Relaxed structures: PdCu4Sb

One point defect at a time was put into PdCu4Sb: Cu vacancy; Sb-on-Pd antisite; Pd-on-Sb antisite. The perfect cell has 24 atoms. Its lattice was held, and the atoms relaxed.

PdCu4Sb (F-43m), relaxed in PBEsol:
{"group": "F-43m", "cell": {"a": 6.88}, "sites": [["Cu", "16e", 0.1255, 0.1255, 0.6255], ["Pd", "4a", 0, 0, 0], ["Sb", "4c", 0.25, 0.25, 0.25]]}

PdCu4Sb (F-43m), relaxed in r2SCAN+SOC:
{"group": "F-43m", "cell": {"a": 6.916}, "sites": [["Cu", "16e", 0.1255, 0.1255, 0.6255], ["Pd", "4a", 0, 0, 0], ["Sb", "4c", 0.25, 0.25, 0.25]]}

A neutral Cu vacancy in PdCu4Sb (F-43m), 24-atom cell, relaxed in r2SCAN:
{"group": "R3m", "cell": {"a": 9.781, "c": 11.98}, "sites": [["Cu", "9b", 0.0836, 0.1671, 0.5316], ["Cu", "9b", 0.1653, 0.0826, 0.2186], ["Cu", "9b", 0.1667, 0.3334, 0.708], ["Cu", "18c", 0.0845, 0.417, 0.542], ["Pd", "3a", 0, 0, 0.0148], ["Pd", "9b", 0.1705, 0.3411, 0.3286], ["Sb", "3a", 0, 0, 0.7515], ["Sb", "9b", 0.1674, 0.3347, 0.0824]]}

A neutral Cu vacancy in PdCu4Sb (F-43m), 24-atom cell, relaxed in PBEsol:
{"group": "R3m", "cell": {"a": 9.73, "c": 11.917}, "sites": [["Cu", "9b", 0.0001, 0.5, 0.3747], ["Cu", "9b", 0.0835, 0.1671, 0.5305], ["Cu", "9b", 0.1652, 0.0826, 0.2196], ["Cu", "18c", 0.0844, 0.4169, 0.5421], ["Pd", "3a", 0, 0, 0.0137], ["Pd", "9b", 0.171, 0.342, 0.3289], ["Sb", "3a", 0, 0, 0.7505], ["Sb", "9b", 0.1669, 0.3337, 0.0826]]}

A neutral Cu vacancy in PdCu4Sb (F-43m), 24-atom cell, relaxed in r2SCAN+SOC:
{"group": "R3m", "cell": {"a": 9.781, "c": 11.979}, "sites": [["Cu", "9b", 0.0022, 0.5011, 0.3748], ["Cu", "9b", 0.0836, 0.1671, 0.5293], ["Cu", "9b", 0.1652, 0.0826, 0.2186], ["Cu", "18c", 0.084, 0.4164, 0.5428], ["Pd", "3a", 0, 0, 0.0152], ["Pd", "9b", 0.1724, 0.3448, 0.327], ["Sb", "3a", 0, 0, 0.7575], ["Sb", "9b", 0.167, 0.334, 0.0824]]}

A neutral Sb-on-Pd antisite in PdCu4Sb (F-43m), 24-atom cell, relaxed in r2SCAN:
{"group": "P-43m", "cell": {"a": 6.916}, "sites": [["Cu", "4e", 0.3738, 0.3738, 0.6262], ["Cu", "12i", 0.126, 0.126, 0.6238], ["Pd", "3c", 0, 0.5, 0.5], ["Sb", "1a", 0, 0, 0], ["Sb", "4e", 0.2676, 0.2676, 0.2676]]}

A neutral Sb-on-Pd antisite in PdCu4Sb (F-43m), 24-atom cell, relaxed in PBEsol:
{"group": "P-43m", "cell": {"a": 6.88}, "sites": [["Cu", "4e", 0.3739, 0.3739, 0.6261], ["Cu", "12i", 0.126, 0.126, 0.6237], ["Pd", "3c", 0, 0.5, 0.5], ["Sb", "1a", 0, 0, 0], ["Sb", "4e", 0.2668, 0.2668, 0.2668]]}

A neutral Sb-on-Pd antisite in PdCu4Sb (F-43m), 24-atom cell, relaxed in r2SCAN+SOC:
{"group": "P-43m", "cell": {"a": 6.916}, "sites": [["Cu", "4e", 0.3738, 0.3738, 0.6262], ["Cu", "12i", 0.126, 0.126, 0.6238], ["Pd", "3c", 0, 0.5, 0.5], ["Sb", "1a", 0, 0, 0], ["Sb", "4e", 0.2678, 0.2678, 0.2678]]}

A neutral Pd-on-Sb antisite in PdCu4Sb (F-43m), 24-atom cell, relaxed in r2SCAN:
{"group": "P-43m", "cell": {"a": 6.916}, "sites": [["Cu", "4e", 0.3746, 0.3746, 0.3746], ["Cu", "12i", 0.122, 0.122, 0.3703], ["Pd", "1a", 0, 0, 0], ["Pd", "4e", 0.2484, 0.2484, 0.7516], ["Sb", "3c", 0, 0.5, 0.5]]}

A neutral Pd-on-Sb antisite in PdCu4Sb (F-43m), 24-atom cell, relaxed in PBEsol:
{"group": "P-43m", "cell": {"a": 6.88}, "sites": [["Cu", "4e", 0.3746, 0.3746, 0.3746], ["Cu", "12i", 0.1219, 0.1219, 0.3701], ["Pd", "1a", 0, 0, 0], ["Pd", "4e", 0.2489, 0.2489, 0.7511], ["Sb", "3c", 0, 0.5, 0.5]]}

A neutral Pd-on-Sb antisite in PdCu4Sb (F-43m), 24-atom cell, relaxed in r2SCAN+SOC:
{"group": "P-43m", "cell": {"a": 6.916}, "sites": [["Cu", "4e", 0.3746, 0.3746, 0.3746], ["Cu", "12i", 0.122, 0.122, 0.3704], ["Pd", "1a", 0, 0, 0], ["Pd", "4e", 0.2481, 0.2481, 0.7519], ["Sb", "3c", 0, 0.5, 0.5]]}
